Relaxed structures: GeCr2SiSe6

Sheets with different numbers of (0001) layers were taken from layered GeCr2SiSe6, stacked as in the bulk. Each sheet stands free in vacuum, and its atoms and in-plane lattice relaxed.

A sheet of GeCr2SiSe6 (R3), 1 layer, spin-polarized, relaxed in rVV10:
10
Lattice="6.3621 0 0 -3.1811 5.5098 0 0 0 16.2707" pbc="T T F"
Se 2.386 0 6.49
Se -1.193 2.066 6.49
Se 1.988 3.443 6.49
Ge 0 0 6.99
Cr 3.181 1.837 8.132
Cr 0 3.673 8.132
Si 0 0 9.308
Se 4.088 0 9.781
Se 1.137 1.97 9.781
Se -2.044 3.54 9.781

A sheet of GeCr2SiSe6 (R3), 2 layers, spin-polarized, relaxed in rVV10:
20
Lattice="6.3717 0 0 -3.1858 5.518 0 0 0 22.7582" pbc="T T F"
Se -1.189 2.069 6.475
Se 1.989 3.454 6.475
Se -0.8 5.513 6.475
Ge 0 0 6.981
Cr 3.186 1.839 8.105
Cr 0 3.679 8.119
Si 0 0 9.302
Se 4.092 0.009 9.757
Se 1.147 1.97 9.757
Se 4.318 3.539 9.757
Se -0.798 1.834 13.001
Se 1.996 3.91 13.001
Se -1.198 5.292 13.001
Ge 3.186 1.839 13.488
Cr 0 0 14.643
Cr 0 3.679 14.632
Si 3.186 1.839 15.809
Se 0.911 1.843 16.284
Se -2.045 3.808 16.284
Se 1.134 5.385 16.284
